Relaxed structures: MgCdZn2S4

A uniaxial stress strained MgCdZn2S4 along [0001]. Positive strain is tensile. The atoms and the rest of the lattice relaxed, so that the only stress is the imposed one.

MgCdZn2S4 (P3m1), -1% uniaxial strain along [0001], relaxed in PBE (VASP):
{"group": "P3m1", "cell": {"a": 3.985, "c": 12.933}, "sites": [["Cd", "1c", "2/3", "1/3", 0.2524], ["Mg", "1a", 0, 0, 0.7491], ["S", "1a", 0, 0, 0.939], ["S", "1b", "1/3", "2/3", 0.1749], ["S", "1b", "1/3", "2/3", 0.6864], ["S", "1c", "2/3", "1/3", 0.4496], ["Zn", "1b", "1/3", "2/3", 0.5047], ["Zn", "1b", "1/3", "2/3", 0.9939]]}

MgCdZn2S4 (P3m1), -2% uniaxial strain along [0001], relaxed in PBE (VASP):
{"group": "P3m1", "cell": {"a": 3.996, "c": 12.803}, "sites": [["Cd", "1c", "2/3", "1/3", 0.2517], ["Mg", "1a", 0, 0, 0.7485], ["S", "1a", 0, 0, 0.9396], ["S", "1b", "1/3", "2/3", 0.1755], ["S", "1b", "1/3", "2/3", 0.6872], ["S", "1c", "2/3", "1/3", 0.4502], ["Zn", "1b", "1/3", "2/3", 0.5042], ["Zn", "1b", "1/3", "2/3", 0.9932]]}

MgCdZn2S4 (P3m1), -3% uniaxial strain along [0001], relaxed in PBE (VASP):
{"group": "P3m1", "cell": {"a": 4.008, "c": 12.672}, "sites": [["Cd", "1c", "2/3", "1/3", 0.2509], ["Mg", "1a", 0, 0, 0.7479], ["S", "1a", 0, 0, 0.9402], ["S", "1b", "1/3", "2/3", 0.1761], ["S", "1b", "1/3", "2/3", 0.688], ["S", "1c", "2/3", "1/3", 0.4509], ["Zn", "1b", "1/3", "2/3", 0.5036], ["Zn", "1b", "1/3", "2/3", 0.9924]]}

MgCdZn2S4 (P3m1), -3% uniaxial strain along [0001], other dimensions held, relaxed in PBE (VASP):
{"group": "P3m1", "cell": {"a": 3.973, "c": 12.672}, "sites": [["Cd", "1c", "2/3", "1/3", 0.2517], ["Mg", "1a", 0, 0, 0.7484], ["S", "1a", 0, 0, 0.9399], ["S", "1b", "1/3", "2/3", 0.1754], ["S", "1b", "1/3", "2/3", 0.6876], ["S", "1c", "2/3", "1/3", 0.4508], ["Zn", "1b", "1/3", "2/3", 0.5038], ["Zn", "1b", "1/3", "2/3", 0.9925]]}
